Relaxed structures: TaNbRu2

Films of TaNbRu2 with (110) faces were cut to different thicknesses. Each has the bulk's composition, and bare surfaces. The in-plane lattice was held at the bulk's, and all atoms relaxed.

The (110) surface of TaNbRu2 (P4/mmm), 4.3 Å film, relaxed in PBE (VASP):
8
Lattice="6.8625 0 0 0 4.3277 0 0 0 15.1629" pbc="T T F"
Ta 0 0 6.506
Nb 3.431 0 6.505
Ru 1.688 2.164 6.665
Ru 5.174 2.164 6.665
Ru 1.688 0 8.498
Ru 5.174 0 8.498
Ta 0 2.164 8.657
Nb 3.431 2.164 8.658
